Relaxed structures: Mg2OsH6

Biaxial strain was applied to Mg2OsH6 in the (111) plane. Positive strain is tensile. Indices refer to the conventional cell of the ordered crystal (Fm-3m). The atoms and the rest of the lattice relaxed, so that the only stress is the imposed one.

Mg2OsH6 (Fm-3m), -1% biaxial strain in the (111) plane, relaxed in PBEsol (VASP):
{"group": "R-3m", "cell": {"a": 4.629, "c": 11.518}, "sites": [["H", "18h", 0.0105, 0.5052, 0.2479], ["Mg", "6c", 0, 0, 0.2495], ["Os", "3a", 0, 0, 0]]}

Mg2OsH6 (Fm-3m), +1% biaxial strain in the (111) plane, relaxed in PBEsol (VASP):
{"group": "R-3m", "cell": {"a": 4.723, "c": 11.391}, "sites": [["H", "18h", 0.0063, 0.5032, 0.2479], ["Mg", "6c", 0, 0, 0.2504], ["Os", "3a", 0, 0, 0]]}

Mg2OsH6 (Fm-3m), +2% biaxial strain in the (111) plane, relaxed in PBEsol (VASP):
{"group": "R-3m", "cell": {"a": 4.77, "c": 11.329}, "sites": [["H", "18h", 0.0042, 0.5021, 0.2478], ["Mg", "6c", 0, 0, 0.2508], ["Os", "3a", 0, 0, 0]]}

Mg2OsH6 (Fm-3m), +2% biaxial strain in the (111) plane, other dimensions held, relaxed in PBEsol (VASP):
{"group": "R-3m", "cell": {"a": 4.77, "c": 11.454}, "sites": [["H", "18h", 0.0037, 0.5019, 0.2483], ["Mg", "6c", 0, 0, 0.2504], ["Os", "3a", 0, 0, 0]]}
